Relaxed structures: Mg2Pd3Zn

Films of Mg2Pd3Zn with (110) faces were cut to different thicknesses. Each has the bulk's composition, and bare surfaces. The in-plane lattice was held at the bulk's, and all atoms relaxed.

The (110) surface of Mg2Pd3Zn (P4/mmm), 4.2 Å film, relaxed in r2SCAN (VASP):
12
Lattice="10.1172 0 0 0 4.2298 0 0 0 15.0982" pbc="T T F"
Zn 5.059 2.115 6.348
Mg 1.754 2.115 6.354
Mg 8.363 2.115 6.354
Pd 3.533 0 6.644
Pd 6.584 0 6.644
Pd 0 0 6.672
Pd 0 2.115 8.426
Pd 3.533 2.115 8.454
Pd 6.584 2.115 8.454
Mg 1.754 0 8.744
Mg 8.363 0 8.744
Zn 5.059 0 8.751

The (110) surface of Mg2Pd3Zn (P4/mmm), 4.2 Å film, relaxed in PBEsol (VASP):
12
Lattice="10.1543 0 0 0 4.1963 0 0 0 15.0982" pbc="T T F"
Zn 5.077 2.098 6.334
Mg 1.77 2.098 6.35
Mg 8.385 2.098 6.35
Pd 0 0 6.695
Pd 3.567 0 6.661
Pd 6.587 0 6.661
Pd 0 2.098 8.404
Pd 3.567 2.098 8.437
Pd 6.587 2.098 8.437
Mg 1.77 0 8.748
Mg 8.385 0 8.748
Zn 5.077 0 8.764

The (110) surface of Mg2Pd3Zn (P4/mmm), 6.3 Å film, relaxed in r2SCAN (VASP):
18
Lattice="10.1172 0 0 0 4.2298 0 0 0 17.1963" pbc="T T F"
Mg 1.737 2.115 6.344
Mg 8.38 2.115 6.344
Zn 5.059 2.115 6.47
Pd 0 0 6.598
Pd 3.51 0 6.608
Pd 6.607 0 6.608
Mg 1.73 0 8.598
Zn 5.059 0 8.598
Mg 8.387 0 8.598
Pd 0 2.115 8.598
Pd 3.437 2.115 8.598
Pd 6.68 2.115 8.598
Pd 0 0 10.598
Pd 3.51 0 10.589
Pd 6.607 0 10.589
Zn 5.059 2.115 10.726
Mg 1.737 2.115 10.853
Mg 8.38 2.115 10.853

The (110) surface of Mg2Pd3Zn (P4/mmm), 6.3 Å film, relaxed in PBEsol (VASP):
18
Lattice="10.1543 0 0 0 4.1963 0 0 0 17.1963" pbc="T T F"
Mg 1.748 2.098 6.348
Mg 8.406 2.098 6.348
Zn 5.077 2.098 6.475
Pd 0 0 6.63
Pd 3.539 0 6.624
Pd 6.615 0 6.624
Mg 1.749 0 8.598
Zn 5.077 0 8.598
Mg 8.405 0 8.598
Pd 0 2.098 8.598
Pd 3.465 2.098 8.598
Pd 6.69 2.098 8.598
Pd 0 0 10.566
Pd 3.539 0 10.572
Pd 6.615 0 10.572
Zn 5.077 2.098 10.721
Mg 1.748 2.098 10.849
Mg 8.406 2.098 10.849
